Relaxed structures: AlBAs2

Biaxial strain was applied to AlBAs2 in the (0001) plane. Positive strain is tensile. Indices refer to the conventional cell of the ordered crystal (R3m). On the cubic axes of the simpler crystal in which B and Al aren't told apart, (0001) is of the type {111}. The atoms and the rest of the lattice relaxed, so that the only stress is the imposed one.

AlBAs2 (R3m), -0.75% biaxial strain in the (0001) plane, relaxed in PBEsol (Quantum ESPRESSO):
{"group": "R3m", "cell": {"a": 3.651, "c": 18.661}, "sites": [["Al", "3a", 0, 0, 0.9983], ["As", "3a", 0, 0, 0.3872], ["As", "3a", 0, 0, 0.8663], ["B", "3a", 0, 0, 0.4982]]}

AlBAs2 (R3m), -0.75% biaxial strain in the (0001) plane, relaxed in PBE (GPAW):
{"group": "R3m", "cell": {"a": 3.691, "c": 18.795}, "sites": [["Al", "3a", 0, 0, 0.9987], ["As", "3a", 0, 0, 0.3869], ["As", "3a", 0, 0, 0.8664], ["B", "3a", 0, 0, 0.498]]}

AlBAs2 (R3m), -1.5% biaxial strain in the (0001) plane, relaxed in PBEsol (Quantum ESPRESSO):
{"group": "R3m", "cell": {"a": 3.623, "c": 18.716}, "sites": [["Al", "3a", 0, 0, 0.002], ["As", "3a", 0, 0, 0.1337], ["As", "3a", 0, 0, 0.6125], ["B", "3a", 0, 0, 0.5018]]}

AlBAs2 (R3m), -1.5% biaxial strain in the (0001) plane, relaxed in PBE (GPAW):
{"group": "R3m", "cell": {"a": 3.663, "c": 18.847}, "sites": [["Al", "3a", 0, 0, 0.9984], ["As", "3a", 0, 0, 0.3873], ["As", "3a", 0, 0, 0.8664], ["B", "3a", 0, 0, 0.498]]}

AlBAs2 (R3m), -2.25% biaxial strain in the (0001) plane, relaxed in PBEsol (Quantum ESPRESSO):
{"group": "R3m", "cell": {"a": 3.595, "c": 18.776}, "sites": [["Al", "3a", 0, 0, 0.0024], ["As", "3a", 0, 0, 0.1337], ["As", "3a", 0, 0, 0.6121], ["B", "3a", 0, 0, 0.5018]]}

AlBAs2 (R3m), -2.25% biaxial strain in the (0001) plane, relaxed in PBE (GPAW):
{"group": "R3m", "cell": {"a": 3.635, "c": 18.901}, "sites": [["Al", "3a", 0, 0, 0.998], ["As", "3a", 0, 0, 0.3876], ["As", "3a", 0, 0, 0.8664], ["B", "3a", 0, 0, 0.498]]}

AlBAs2 (R3m), -2.25% biaxial strain in the (0001) plane, other dimensions held, relaxed in PBEsol (Quantum ESPRESSO):
{"group": "R3m", "cell": {"a": 3.595, "c": 18.607}, "sites": [["Al", "3a", 0, 0, 0.0024], ["As", "3a", 0, 0, 0.1337], ["As", "3a", 0, 0, 0.6123], ["B", "3a", 0, 0, 0.5016]]}

AlBAs2 (R3m), -2.25% biaxial strain in the (0001) plane, other dimensions held, relaxed in PBE (GPAW):
{"group": "R3m", "cell": {"a": 3.635, "c": 18.743}, "sites": [["Al", "3a", 0, 0, 0.998], ["As", "3a", 0, 0, 0.3874], ["As", "3a", 0, 0, 0.8663], ["B", "3a", 0, 0, 0.4982]]}
